Relaxed structures: Fe3Co3Pd

In Fe3Co3Pd, a fraction x of the Pd atoms was replaced by Ni. Every composition used one cell of 14 atoms with 2 of these sites, and the atoms and the lattice relaxed.

Fe3Co3Pd (I4mm), spin-polarized, relaxed in PBEsol (VASP):
{"group": "I4mm", "cell": {"a": 2.767, "c": 21.035}, "sites": [["Co", "2a", 0, 0, 0.1375], ["Co", "2a", 0, 0, 0.5678], ["Co", "2a", 0, 0, 0.8696], ["Fe", "2a", 0, 0, 0.0031], ["Fe", "2a", 0, 0, 0.4329], ["Fe", "2a", 0, 0, 0.7027], ["Pd", "2a", 0, 0, 0.2863]]}

Fe3Co3Ni (I4mm), spin-polarized, relaxed in PBEsol (VASP):
{"group": "I4mm", "cell": {"a": 2.801, "c": 19.394}, "sites": [["Co", "2a", 0, 0, 0.1451], ["Co", "2a", 0, 0, 0.5704], ["Co", "2a", 0, 0, 0.8588], ["Fe", "2a", 0, 0, 0.0013], ["Fe", "2a", 0, 0, 0.4263], ["Fe", "2a", 0, 0, 0.7137], ["Ni", "2a", 0, 0, 0.2843]]}
